Crystal record: FeGaSn (F-43m)

This crystal was derived from CoGaGe (F-43m) by replacing Co by Fe, then replacing Ge by Sn.

r2SCAN: meta-GGA DFT (our DFT code), gave the structure
HSE06: hybrid DFT (our DFT code), relaxed for itself
PBEsol: plane-wave DFT (our DFT code), relaxed for itself
PET-OMat-S: machine-learned potential, relaxed for itself

Computing times, on virtual CPUs of a shared AMD EPYC server
Method | k-points | One run
r2SCAN (our DFT code) | 11×11×11 | 22 s on 1 CPU
r2SCAN (GPAW) | 11×11×11 | not given
PBEsol (our DFT code) | 11×11×11 | 18 s on 1 CPU
r2SCAN-L (VASP) | 11×11×11 | not given
rSCAN (GPAW) | 11×11×11 | not given
HSEsol (our DFT code) | 9×9×9 | 31 s on 4 CPUs
HSE06 (our DFT code) | 9×9×9 | 26 s on 4 CPUs
RPA@PBEsol (VASP) | n/a | not given
PET-OMat-S | n/a | under 1 s on 1 CPU
One run is the wall time to compute the 3-atom cell from scratch, at fixed geometry with those k-points, plus any analysis of its bands, orbitals and charges, which differs between methods. The RPA's time for a cell covers about twenty starts of its program, on the primitive cell and several k-meshes, which count as one run.

The properties listed below are for a state without spin. A further run found that under PBEsol a magnetic state lies lower, so the missing moment comes from the set-up and isn't that functional's prediction. Bulk FeGaSn was computed without spin, since parallel spins gain little or nothing in it. At its relaxed geometry under PBEsol, an antiparallel start keeps its moments and ends about 35 meV per magnetic atom lower, so the moment, gap and stability given are not the ground state's. The Fermi velocity is from interpolated bands, which at times puts it 10 to 20% too low. HSE06 tends to make a metal's bands too wide and its moments too large, so a GGA is often nearer to measurement. The density of states is a broadened average over interpolated bands, and can be 20% or more from the value at the Fermi level itself.

data_FeGaSn
_symmetry_space_group_name_H-M 'F-43m'
_symmetry_Int_Tables_number 216
_cell_length_a 5.906
_cell_length_b 5.906
_cell_length_c 5.906
_cell_angle_alpha 90
_cell_angle_beta 90
_cell_angle_gamma 90
loop_
_atom_site_label
_atom_site_fract_x
_atom_site_fract_y
_atom_site_fract_z
Fe1 0 0 0
Ga1 0.25 0.25 0.25
Sn1 0.25 0.25 0.75

Property | r2SCAN | HSE06 | PBEsol | PET-OMat-S
Formation energy (eV/atom) | 0.351 | 0.675 | 0.072 | 0.112
Volume per atom (Å³) | 17.17 | 17.12 | 16.95 | 18.18
Bulk modulus (GPa) | n/a | 110 | 120 | 49
Density of states at E_F (states/eV per atom) | 0.94 | 0.74 | 0.93 | n/a
Shear modulus (GPa) | n/a | n/a | 43 | 26
Debye temperature from elasticity (K) | n/a | n/a | 301 | 235
Highest phonon at Γ (cm⁻¹) | 206 | n/a | 211 | 193
Mean Fermi velocity (10⁵ m/s) | 4.0 | 5.5 | 4.0 | n/a

It has no band gap in r2SCAN, and the states at the Fermi level are mainly Fe d. It has none in HSEsol or HSE06 either.

At 0 K, r2SCAN finds no imaginary vibration at the zone centre. In r2SCAN it is unstable against its elements, as long as it has no moment. The RPA's numerical error is about 5 meV per atom in a crystal with a clear gap and 15 in one without (40 in a magnetic metal), or at times three times that, so it doesn't resolve smaller differences. Its formation energies count from magnetic elements whose own energies can be 0.1 to 0.2 eV per atom off. In RPA@PBEsol (VASP), at the r2SCAN geometry and so with some strain energy, this crystal's formation energy from the elements is 0.116 eV/atom.